Relaxed structures: NaGaSe2

In NaGaSe2, every Ga atom was replaced by Sc or In. Each began in the structure of NaGaSe2, and the atoms and the lattice relaxed within its symmetry.

NaScSe2 (I-42d), relaxed in PBEsol (doubtful):
{"group": "I-42d", "cell": {"a": 6.866, "c": 9.747}, "sites": [["Na", "4a", 0, 0, 0], ["Sc", "4b", 0, 0, 0.5], ["Se", "8d", 0.209, 0.75, 0.625]]}

NaScSe2 (I-42d), relaxed in r2SCAN (doubtful: it relaxed to a cell whose proportions differ from the given one's by over 8%):
{"group": "I-42d", "cell": {"a": 6.65, "c": 11.026}, "sites": [["Na", "4a", 0, 0, 0], ["Sc", "4b", 0, 0, 0.5], ["Se", "8d", 0.2074, 0.75, 0.625]]}

NaInSe2 (I-42d), held on the lattice of NaGaSe2, relaxed in PBEsol:
{"group": "I-42d", "cell": {"a": 6.653, "c": 9.422}, "sites": [["In", "4b", 0, 0, 0.5], ["Na", "4a", 0, 0, 0], ["Se", "8d", 0.2264, 0.75, 0.625]]}

NaInSe2 (I-42d), held on the lattice of NaGaSe2, relaxed in r2SCAN:
{"group": "I-42d", "cell": {"a": 6.635, "c": 9.6}, "sites": [["In", "4b", 0, 0, 0.5], ["Na", "4a", 0, 0, 0], ["Se", "8d", 0.2265, 0.75, 0.625]]}
